Relaxed structures: MgGeN2

In MgGeN2, one Ge atom in 8 was replaced by Be or Ir. All runs used one cell of 32 atoms, in which the atoms and the lattice relaxed.

Be substituting for Ge in MgGeN2 (Pna21), 1 in 8, spin-polarized, relaxed in r2SCAN (VASP):
32
Lattice="-5.5496 0.0004 -5.1883 5.4764 0.0136 -5.1099 -0.0447 -6.5287 -5.1403" pbc="T T T"
N 0.466 -5.603 -13.352
Ge -0.481 -4.071 -12.849
N -3.192 -5.825 -10.974
N -0.421 -3.976 -10.984
N 2.343 -5.801 -10.943
Mg 0.392 -5.761 -10.295
Mg -2.377 -4.06 -10.304
Mg 3.157 -4.018 -10.253
Ge 0.327 -2.433 -10.283
N 0.278 -2.544 -8.433
N -2.444 -0.668 -8.411
N 0.503 -5.579 -8.185
N -2.254 -4.203 -8.227
N 3.254 -4.156 -8.155
Mg -3.282 -2.442 -7.792
Ge -3.215 -5.711 -7.692
Ge -0.474 -4.05 -7.686
Mg -0.521 -0.817 -7.69
Ge 2.299 -5.687 -7.642
Mg 2.169 -2.452 -7.621
N -0.372 -3.819 -5.847
N -3.372 -2.335 -5.7
N -0.619 -1.042 -5.619
N 4.915 -0.918 -5.647
N 2.109 -2.317 -5.478
Mg 0.404 -5.696 -5.144
Be 0.371 -2.43 -5.079
Ge -2.398 -0.857 -5.125
Ge 3.127 -0.813 -5.078
N 0.352 -2.595 -3.342
N -2.449 -0.734 -3.253
Mg -0.471 -0.822 -2.642

Be substituting for Ge in MgGeN2 (Pna21), 1 in 8, spin-polarized, relaxed in PBEsol (VASP):
32
Lattice="-5.5032 -0.0198 -5.14 5.4895 0.008 -5.1253 -0.0234 -6.5935 -5.1401" pbc="T T T"
N 0.515 -5.67 -13.306
Ge -0.434 -4.123 -12.818
N -0.361 -4.02 -10.954
N -3.114 -5.904 -10.939
N 2.406 -5.862 -10.929
Mg 0.444 -5.808 -10.28
Mg -2.326 -4.112 -10.279
Mg 3.232 -4.067 -10.27
Ge 0.381 -2.475 -10.257
N 0.31 -2.592 -8.405
N -2.392 -0.701 -8.366
N 0.532 -5.646 -8.181
N -2.217 -4.256 -8.191
N 3.263 -4.215 -8.168
Mg -3.248 -2.482 -7.783
Ge -3.174 -5.772 -7.66
Ge 2.326 -5.753 -7.659
Ge -0.422 -4.11 -7.649
Mg 2.215 -2.489 -7.621
Mg -0.459 -0.853 -7.644
N -0.297 -3.916 -5.822
N -3.328 -2.365 -5.673
N 4.937 -0.934 -5.654
N 2.141 -2.33 -5.512
N -0.564 -1.019 -5.533
Mg 0.415 -5.764 -5.147
Be 0.427 -2.53 -5.09
Ge -2.361 -0.877 -5.092
Ge 3.146 -0.833 -5.096
N 0.315 -2.624 -3.361
N -2.445 -0.739 -3.224
Mg -0.454 -0.836 -2.641

Ir substituting for Ge in MgGeN2 (Pna21), 1 in 8, spin-polarized, relaxed in r2SCAN (VASP):
32
Lattice="-5.5642 -0.0169 -5.2067 5.5447 0.0086 -5.1854 -0.0247 -6.6171 -5.2015" pbc="T T T"
N 0.532 -5.703 -13.481
Ge -0.463 -4.217 -12.936
N -3.187 -5.923 -11.107
N 2.409 -5.909 -11.092
N -0.374 -4.043 -11.079
Mg 0.459 -5.82 -10.383
Mg -2.327 -4.182 -10.41
Mg 3.24 -4.127 -10.387
Ge 0.369 -2.501 -10.358
N 0.305 -2.626 -8.494
N -2.45 -0.724 -8.492
N 0.533 -5.67 -8.307
N -2.256 -4.275 -8.321
N 3.312 -4.283 -8.28
Ge -3.208 -5.797 -7.77
Ge 2.317 -5.794 -7.765
Mg -3.239 -2.503 -7.768
Mg 2.273 -2.519 -7.844
Mg -0.495 -0.841 -7.843
Ge -0.45 -4.157 -7.737
N -0.406 -4.071 -5.903
N -3.372 -2.389 -5.676
N 2.301 -2.347 -5.733
N -0.664 -0.86 -5.749
N 5.013 -0.93 -5.666
Mg 0.441 -5.772 -5.195
Ge -2.448 -0.841 -5.172
Ge 3.219 -0.796 -5.148
Ir 0.5 -2.254 -5.048
N -2.441 -0.727 -3.303
N 0.327 -2.622 -3.171
Mg -0.475 -0.787 -2.578

Ir substituting for Ge in MgGeN2 (Pna21), 1 in 8, spin-polarized, relaxed in PBEsol (VASP):
32
Lattice="-5.561 -0.0121 -5.1863 5.553 0.0403 -5.1775 -0.035 -6.6241 -5.164" pbc="T T T"
N 0.535 -5.685 -13.419
Ge -0.466 -4.197 -12.884
N -3.182 -5.903 -11.042
N 2.415 -5.876 -11.037
N -0.365 -4.016 -11.028
Mg -2.327 -4.144 -10.366
Mg 0.457 -5.8 -10.335
Mg 3.224 -4.091 -10.337
Ge 0.379 -2.47 -10.32
N 0.308 -2.614 -8.452
N -2.452 -0.703 -8.461
N -2.257 -4.269 -8.27
N 0.52 -5.668 -8.244
N 3.3 -4.269 -8.234
Mg -3.255 -2.493 -7.758
Mg 2.286 -2.481 -7.812
Mg -0.484 -0.814 -7.82
Ge -3.212 -5.797 -7.724
Ge 2.313 -5.781 -7.719
Ge -0.454 -4.143 -7.697
N -0.41 -4.047 -5.836
N -3.371 -2.376 -5.654
N 2.316 -2.296 -5.718
N -0.644 -0.846 -5.73
N 5.031 -0.899 -5.65
Mg 0.436 -5.781 -5.157
Ge -2.437 -0.826 -5.159
Ir 0.476 -2.3 -5.081
Ge 3.231 -0.763 -5.14
N -2.438 -0.72 -3.29
N 0.308 -2.664 -3.192
Mg -0.469 -0.806 -2.584
